Relaxed structures: MgZnO2

The amount of N in strained MgZnO2 was varied, by putting it in place of one O atom (next to 1 Mg and 3 Zn) in cells of 36, 24 and 12 atoms. In each cell the atoms and the lattice normal to the strained plane relaxed.

MgZnO2 (P3m1), under +2.4% of biaxial strain in the (0001) plane, relaxed in PBE (VASP):
{"group": "P3m1", "cell": {"a": 3.379, "c": 5.063}, "sites": [["Mg", "1a", 0, 0, 0.0123], ["O", "1a", 0, 0, 0.614], ["O", "1b", "1/3", "2/3", 0.107], ["Zn", "1b", "1/3", "2/3", 0.5061]]}

N substituting for O (next to 1 Mg and 3 Zn) in MgZnO2 (P3m1), under +2.4% of biaxial strain in the (0001) plane, 5.56% N, spin-polarized, relaxed in PBE (VASP):
{"group": "R3m", "cell": {"a": 10.137, "c": 15.171}, "sites": [["Mg", "3a", 0, 0, 0.2197], ["Mg", "3a", 0, 0, 0.5448], ["Mg", "3a", 0, 0, 0.8851], ["Mg", "18c", 0.0001, 0.3332, 0.8849], ["N", "3a", 0, 0, 0.6895], ["O", "3a", 0, 0, 0.0178], ["O", "3a", 0, 0, 0.353], ["O", "9b", 0.1105, 0.5553, 0.1858], ["O", "9b", 0.1108, 0.5554, 0.5197], ["O", "9b", 0.111, 0.2219, 0.1878], ["O", "18c", 0.0007, 0.3321, 0.0178], ["Zn", "9b", 0.1087, 0.5543, 0.0521], ["Zn", "9b", 0.1094, 0.2189, 0.7189], ["Zn", "9b", 0.1108, 0.2216, 0.0543]]}

N substituting for O (next to 1 Mg and 3 Zn) in MgZnO2 (P3m1), under +2.4% of biaxial strain in the (0001) plane, 8.33% N, spin-polarized, relaxed in PBE (VASP):
{"group": "P31m", "cell": {"a": 5.853, "c": 10.105}, "sites": [["Mg", "1a", 0, 0, 0.4874], ["Mg", "1a", 0, 0, 0.994], ["Mg", "2b", "1/3", "2/3", 0.4964], ["Mg", "2b", "1/3", "2/3", 0.9915], ["N", "1a", 0, 0, 0.7018], ["O", "1a", 0, 0, 0.1945], ["O", "2b", "1/3", "2/3", 0.1915], ["O", "2b", "1/3", "2/3", 0.6959], ["O", "3c", 0, 0.3336, 0.9477], ["O", "3c", 0, 0.3344, 0.4458], ["Zn", "3c", 0, 0.3276, 0.7456], ["Zn", "3c", 0, 0.3353, 0.2455]]}

N substituting for O (next to 1 Mg and 3 Zn) in MgZnO2 (P3m1), under +2.4% of biaxial strain in the (0001) plane, 16.7% N, spin-polarized, relaxed in PBE (VASP):
12
Lattice="0 -5.8527 0 -5.0686 2.9263 0 1.6895 2.9263 -5.0348" pbc="T T T"
Mg 0 -1.951 -4.967
Mg -1.69 0.975 -5.001
Mg -3.379 3.902 -4.887
O -3.37 0.005 -4.503
O -0.008 0.005 -4.503
O -1.69 2.917 -4.503
Zn -1.652 -2.921 -2.458
Zn -3.402 0.03 -2.458
Zn -0.014 -0.035 -2.458
O -3.379 -1.951 -1.993
N 0 -1.951 -2.018
O -1.69 0.975 -1.949
